Relaxed structures: Mo3Sb2

Hydrostatic pressure was applied to Mo3Sb2. The atoms and the lattice relaxed at each pressure.

Mo3Sb2 (R-3m), relaxed in revTPSS (VASP):
{"group": "R-3m", "cell": {"a": 5.727, "c": 20.181}, "sites": [["Mo", "18h", 0.0143, 0.5071, 0.1127], ["Sb", "6c", 0, 0, 0.1045], ["Sb", "6c", 0, 0, 0.3322]]}

Mo3Sb2 (R-3m), at 3 GPa, relaxed in r2SCAN (VASP):
{"group": "R-3m", "cell": {"a": 5.749, "c": 20.094}, "sites": [["Mo", "18h", 0.0178, 0.5089, 0.1125], ["Sb", "6c", 0, 0, 0.1056], ["Sb", "6c", 0, 0, 0.3315]]}

Mo3Sb2 (R-3m), at 3 GPa, relaxed in PBE (VASP):
{"group": "R-3m", "cell": {"a": 5.757, "c": 20.173}, "sites": [["Mo", "18h", 0.016, 0.508, 0.1129], ["Sb", "6c", 0, 0, 0.104], ["Sb", "6c", 0, 0, 0.3318]]}

Mo3Sb2 (R-3m), at 3 GPa, relaxed in revTPSS (VASP):
{"group": "R-3m", "cell": {"a": 5.689, "c": 20.045}, "sites": [["Mo", "18h", 0.0125, 0.5063, 0.1126], ["Sb", "6c", 0, 0, 0.103], ["Sb", "6c", 0, 0, 0.3324]]}

Mo3Sb2 (R-3m), at 6 GPa, relaxed in r2SCAN (VASP):
{"group": "R-3m", "cell": {"a": 5.709, "c": 19.978}, "sites": [["Mo", "18h", 0.0157, 0.5079, 0.1125], ["Sb", "6c", 0, 0, 0.1042], ["Sb", "6c", 0, 0, 0.3319]]}

Mo3Sb2 (R-3m), at 6 GPa, relaxed in PBE (VASP):
{"group": "R-3m", "cell": {"a": 5.717, "c": 20.042}, "sites": [["Mo", "18h", 0.014, 0.507, 0.1128], ["Sb", "6c", 0, 0, 0.1024], ["Sb", "6c", 0, 0, 0.3321]]}

Mo3Sb2 (R-3m), at 6 GPa, relaxed in revTPSS (VASP):
{"group": "R-3m", "cell": {"a": 5.656, "c": 19.917}, "sites": [["Mo", "18h", 0.0111, 0.5055, 0.1126], ["Sb", "6c", 0, 0, 0.1015], ["Sb", "6c", 0, 0, 0.3326]]}

Mo3Sb2 (R-3m), at 9 GPa, relaxed in r2SCAN (VASP):
{"group": "R-3m", "cell": {"a": 5.675, "c": 19.867}, "sites": [["Mo", "18h", 0.014, 0.507, 0.1125], ["Sb", "6c", 0, 0, 0.1028], ["Sb", "6c", 0, 0, 0.3321]]}

Mo3Sb2 (R-3m), at 9 GPa, relaxed in PBE (VASP):
{"group": "R-3m", "cell": {"a": 5.681, "c": 19.921}, "sites": [["Mo", "18h", 0.0123, 0.5061, 0.1128], ["Sb", "6c", 0, 0, 0.1009], ["Sb", "6c", 0, 0, 0.3324]]}

Mo3Sb2 (R-3m), at 9 GPa, relaxed in revTPSS (VASP):
{"group": "R-3m", "cell": {"a": 5.625, "c": 19.798}, "sites": [["Mo", "18h", 0.0098, 0.5049, 0.1126], ["Sb", "6c", 0, 0, 0.1], ["Sb", "6c", 0, 0, 0.3328]]}
